Relaxed structures: Mg2AuGaSe4

Hydrostatic pressure was applied to Mg2AuGaSe4. The atoms and the lattice relaxed at each pressure.

Mg2AuGaSe4 (I-42m), relaxed in PBEsol (our DFT code):
{"group": "I-42m", "cell": {"a": 5.924, "c": 11.416}, "sites": [["Au", "2a", 0, 0, 0], ["Ga", "2b", 0, 0, 0.5], ["Mg", "4d", 0, 0.5, 0.25], ["Se", "8i", 0.2368, 0.2368, 0.621]]}

Mg2AuGaSe4 (I-42m), relaxed in PBEsol+SOC (VASP):
{"group": "I-42m", "cell": {"a": 5.916, "c": 11.428}, "sites": [["Au", "2a", 0, 0, 0], ["Ga", "2b", 0, 0, 0.5], ["Mg", "4d", 0, 0.5, 0.25], ["Se", "8i", 0.2375, 0.2375, 0.6208]]}

Mg2AuGaSe4 (I-42m), relaxed in r2SCAN+D3(BJ) (our DFT code):
{"group": "I-42m", "cell": {"a": 5.936, "c": 11.317}, "sites": [["Au", "2a", 0, 0, 0], ["Ga", "2b", 0, 0, 0.5], ["Mg", "4d", 0, 0.5, 0.25], ["Se", "8i", 0.2342, 0.2342, 0.6224]]}

Mg2AuGaSe4 (I-42m), relaxed in MS1 (VASP):
{"group": "I-42m", "cell": {"a": 5.958, "c": 11.442}, "sites": [["Au", "2a", 0, 0, 0], ["Ga", "2b", 0, 0, 0.5], ["Mg", "4d", 0, 0.5, 0.25], ["Se", "8i", 0.2373, 0.2373, 0.6211]]}

Mg2AuGaSe4 (I-42m), relaxed in MN15 (VASP):
{"group": "I-42m", "cell": {"a": 5.971, "c": 11.36}, "sites": [["Au", "2a", 0, 0, 0], ["Ga", "2b", 0, 0, 0.5], ["Mg", "4d", 0, 0.5, 0.25], ["Se", "8i", 0.2325, 0.2325, 0.6221]]}

Mg2AuGaSe4 (I-42m), relaxed in AM05 (SIESTA):
{"group": "I-42m", "cell": {"a": 6.02, "c": 11.435}, "sites": [["Au", "2a", 0, 0, 0], ["Ga", "2b", 0, 0, 0.5], ["Mg", "4d", 0, 0.5, 0.25], ["Se", "8i", 0.2352, 0.2352, 0.6218]]}

Mg2AuGaSe4 (I-42m), at 2 GPa, relaxed in HSE06 (our DFT code):
{"group": "I-42m", "cell": {"a": 5.906, "c": 11.289}, "sites": [["Au", "2a", 0, 0, 0], ["Ga", "2b", 0, 0, 0.5], ["Mg", "4d", 0, 0.5, 0.25], ["Se", "8i", 0.2345, 0.2345, 0.6225]]}

Mg2AuGaSe4 (I-42m), at 2 GPa, relaxed in PBEsol (our DFT code):
{"group": "I-42m", "cell": {"a": 5.867, "c": 11.255}, "sites": [["Au", "2a", 0, 0, 0], ["Ga", "2b", 0, 0, 0.5], ["Mg", "4d", 0, 0.5, 0.25], ["Se", "8i", 0.2369, 0.2369, 0.6216]]}

Mg2AuGaSe4 (I-42m), at 2 GPa, relaxed in r2SCAN (our DFT code):
{"group": "I-42m", "cell": {"a": 5.908, "c": 11.238}, "sites": [["Au", "2a", 0, 0, 0], ["Ga", "2b", 0, 0, 0.5], ["Mg", "4d", 0, 0.5, 0.25], ["Se", "8i", 0.2344, 0.2344, 0.6226]]}

Mg2AuGaSe4 (I-42m), at 2 GPa, relaxed in r2SCAN+D3(BJ) (our DFT code):
{"group": "I-42m", "cell": {"a": 5.882, "c": 11.163}, "sites": [["Au", "2a", 0, 0, 0], ["Ga", "2b", 0, 0, 0.5], ["Mg", "4d", 0, 0.5, 0.25], ["Se", "8i", 0.2345, 0.2345, 0.6228]]}

Mg2AuGaSe4 (I-42m), at 2 GPa, relaxed in MS1 (VASP):
{"group": "I-42m", "cell": {"a": 5.9, "c": 11.278}, "sites": [["Au", "2a", 0, 0, 0], ["Ga", "2b", 0, 0, 0.5], ["Mg", "4d", 0, 0.5, 0.25], ["Se", "8i", 0.2375, 0.2375, 0.6215]]}

Mg2AuGaSe4 (I-42m), at 2 GPa, relaxed in MN15 (VASP):
{"group": "I-42m", "cell": {"a": 5.916, "c": 11.194}, "sites": [["Au", "2a", 0, 0, 0], ["Ga", "2b", 0, 0, 0.5], ["Mg", "4d", 0, 0.5, 0.25], ["Se", "8i", 0.233, 0.233, 0.6226]]}

Mg2AuGaSe4 (I-42m), at 2 GPa, relaxed in AM05 (SIESTA):
{"group": "I-42m", "cell": {"a": 5.964, "c": 11.242}, "sites": [["Au", "2a", 0, 0, 0], ["Ga", "2b", 0, 0, 0.5], ["Mg", "4d", 0, 0.5, 0.25], ["Se", "8i", 0.2354, 0.2354, 0.6223]]}

Mg2AuGaSe4 (I-42m), at 4 GPa, relaxed in HSE06 (our DFT code):
{"group": "I-42m", "cell": {"a": 5.858, "c": 11.145}, "sites": [["Au", "2a", 0, 0, 0], ["Ga", "2b", 0, 0, 0.5], ["Mg", "4d", 0, 0.5, 0.25], ["Se", "8i", 0.2348, 0.2348, 0.623]]}

Mg2AuGaSe4 (I-42m), at 4 GPa, relaxed in PBEsol (our DFT code):
{"group": "I-42m", "cell": {"a": 5.822, "c": 11.102}, "sites": [["Au", "2a", 0, 0, 0], ["Ga", "2b", 0, 0, 0.5], ["Mg", "4d", 0, 0.5, 0.25], ["Se", "8i", 0.2369, 0.2369, 0.6221]]}

Mg2AuGaSe4 (I-42m), at 4 GPa, relaxed in r2SCAN (our DFT code):
{"group": "I-42m", "cell": {"a": 5.861, "c": 11.092}, "sites": [["Au", "2a", 0, 0, 0], ["Ga", "2b", 0, 0, 0.5], ["Mg", "4d", 0, 0.5, 0.25], ["Se", "8i", 0.2346, 0.2346, 0.6231]]}

Mg2AuGaSe4 (I-42m), at 4 GPa, relaxed in r2SCAN+D3(BJ) (our DFT code):
{"group": "I-42m", "cell": {"a": 5.839, "c": 11.015}, "sites": [["Au", "2a", 0, 0, 0], ["Ga", "2b", 0, 0, 0.5], ["Mg", "4d", 0, 0.5, 0.25], ["Se", "8i", 0.2347, 0.2347, 0.6233]]}

Mg2AuGaSe4 (I-42m), at 4 GPa, relaxed in MS1 (VASP):
{"group": "I-42m", "cell": {"a": 5.842, "c": 11.17}, "sites": [["Au", "2a", 0, 0, 0], ["Ga", "2b", 0, 0, 0.5], ["Mg", "4d", 0, 0.5, 0.25], ["Se", "8i", 0.2375, 0.2375, 0.6219]]}

Mg2AuGaSe4 (I-42m), at 4 GPa, relaxed in MN15 (VASP):
{"group": "I-42m", "cell": {"a": 5.873, "c": 11.031}, "sites": [["Au", "2a", 0, 0, 0], ["Ga", "2b", 0, 0, 0.5], ["Mg", "4d", 0, 0.5, 0.25], ["Se", "8i", 0.2333, 0.2333, 0.6231]]}

Mg2AuGaSe4 (I-42m), at 4 GPa, relaxed in AM05 (SIESTA):
{"group": "I-42m", "cell": {"a": 5.924, "c": 11.045}, "sites": [["Au", "2a", 0, 0, 0], ["Ga", "2b", 0, 0, 0.5], ["Mg", "4d", 0, 0.5, 0.25], ["Se", "8i", 0.2355, 0.2355, 0.6229]]}

Mg2AuGaSe4 (I-42m), at 6 GPa, relaxed in HSE06 (our DFT code):
{"group": "I-42m", "cell": {"a": 5.818, "c": 11.005}, "sites": [["Au", "2a", 0, 0, 0], ["Ga", "2b", 0, 0, 0.5], ["Mg", "4d", 0, 0.5, 0.25], ["Se", "8i", 0.2351, 0.2351, 0.6234]]}

Mg2AuGaSe4 (I-42m), at 6 GPa, relaxed in PBEsol (our DFT code):
{"group": "I-42m", "cell": {"a": 5.787, "c": 10.949}, "sites": [["Au", "2a", 0, 0, 0], ["Ga", "2b", 0, 0, 0.5], ["Mg", "4d", 0, 0.5, 0.25], ["Se", "8i", 0.2369, 0.2369, 0.6226]]}

Mg2AuGaSe4 (I-42m), at 6 GPa, relaxed in r2SCAN (our DFT code):
{"group": "I-42m", "cell": {"a": 5.824, "c": 10.947}, "sites": [["Au", "2a", 0, 0, 0], ["Ga", "2b", 0, 0, 0.5], ["Mg", "4d", 0, 0.5, 0.25], ["Se", "8i", 0.2348, 0.2348, 0.6235]]}

Mg2AuGaSe4 (I-42m), at 6 GPa, relaxed in r2SCAN+D3(BJ) (our DFT code):
{"group": "I-42m", "cell": {"a": 5.806, "c": 10.865}, "sites": [["Au", "2a", 0, 0, 0], ["Ga", "2b", 0, 0, 0.5], ["Mg", "4d", 0, 0.5, 0.25], ["Se", "8i", 0.2349, 0.2349, 0.6237]]}

Mg2AuGaSe4 (I-42m), at 6 GPa, relaxed in MS1 (VASP):
{"group": "I-42m", "cell": {"a": 5.795, "c": 11.061}, "sites": [["Au", "2a", 0, 0, 0], ["Ga", "2b", 0, 0, 0.5], ["Mg", "4d", 0, 0.5, 0.25], ["Se", "8i", 0.2375, 0.2375, 0.6222]]}

Mg2AuGaSe4 (I-42m), at 6 GPa, relaxed in MN15 (VASP):
{"group": "I-42m", "cell": {"a": 5.843, "c": 10.86}, "sites": [["Au", "2a", 0, 0, 0], ["Ga", "2b", 0, 0, 0.5], ["Mg", "4d", 0, 0.5, 0.25], ["Se", "8i", 0.2336, 0.2336, 0.6236]]}

Mg2AuGaSe4 (I-42m), at 6 GPa, relaxed in AM05 (SIESTA):
{"group": "I-42m", "cell": {"a": 5.899, "c": 10.826}, "sites": [["Au", "2a", 0, 0, 0], ["Ga", "2b", 0, 0, 0.5], ["Mg", "4d", 0, 0.5, 0.25], ["Se", "8i", 0.2355, 0.2355, 0.6235]]}

Mg2AuGaSe4 (I-42m), at 8 GPa, relaxed in HSE06 (our DFT code):
{"group": "I-42m", "cell": {"a": 5.787, "c": 10.86}, "sites": [["Au", "2a", 0, 0, 0], ["Ga", "2b", 0, 0, 0.5], ["Mg", "4d", 0, 0.5, 0.25], ["Se", "8i", 0.2352, 0.2352, 0.6238]]}

Mg2AuGaSe4 (I-42m), at 8 GPa, relaxed in PBEsol (our DFT code):
{"group": "I-42m", "cell": {"a": 5.762, "c": 10.78}, "sites": [["Au", "2a", 0, 0, 0], ["Ga", "2b", 0, 0, 0.5], ["Mg", "4d", 0, 0.5, 0.25], ["Se", "8i", 0.2369, 0.2369, 0.6231]]}

Mg2AuGaSe4 (I-42m), at 8 GPa, relaxed in r2SCAN (our DFT code):
{"group": "I-42m", "cell": {"a": 5.796, "c": 10.795}, "sites": [["Au", "2a", 0, 0, 0], ["Ga", "2b", 0, 0, 0.5], ["Mg", "4d", 0, 0.5, 0.25], ["Se", "8i", 0.2349, 0.2349, 0.6239]]}

Mg2AuGaSe4 (I-42m), at 8 GPa, relaxed in PBEsol+SOC (VASP):
{"group": "I-42m", "cell": {"a": 5.752, "c": 10.816}, "sites": [["Au", "2a", 0, 0, 0], ["Ga", "2b", 0, 0, 0.5], ["Mg", "4d", 0, 0.5, 0.25], ["Se", "8i", 0.2374, 0.2374, 0.6229]]}

Mg2AuGaSe4 (I-42m), at 8 GPa, relaxed in r2SCAN+D3(BJ) (our DFT code):
{"group": "I-42m", "cell": {"a": 5.783, "c": 10.7}, "sites": [["Au", "2a", 0, 0, 0], ["Ga", "2b", 0, 0, 0.5], ["Mg", "4d", 0, 0.5, 0.25], ["Se", "8i", 0.235, 0.235, 0.6242]]}

Mg2AuGaSe4 (I-42m), at 8 GPa, relaxed in MS1 (VASP):
{"group": "I-42m", "cell": {"a": 5.765, "c": 10.904}, "sites": [["Au", "2a", 0, 0, 0], ["Ga", "2b", 0, 0, 0.5], ["Mg", "4d", 0, 0.5, 0.25], ["Se", "8i", 0.2374, 0.2374, 0.6225]]}

Mg2AuGaSe4 (I-42m), at 8 GPa, relaxed in MN15 (VASP):
{"group": "I-42m", "cell": {"a": 5.83, "c": 10.646}, "sites": [["Au", "2a", 0, 0, 0], ["Ga", "2b", 0, 0, 0.5], ["Mg", "4d", 0, 0.5, 0.25], ["Se", "8i", 0.2338, 0.2338, 0.6241]]}

Mg2AuGaSe4 (I-42m), at 8 GPa, relaxed in AM05 (SIESTA):
{"group": "I-42m", "cell": {"a": 5.919, "c": 10.453}, "sites": [["Au", "2a", 0, 0, 0], ["Ga", "2b", 0, 0, 0.5], ["Mg", "4d", 0, 0.5, 0.25], ["Se", "8i", 0.2355, 0.2355, 0.6243]]}
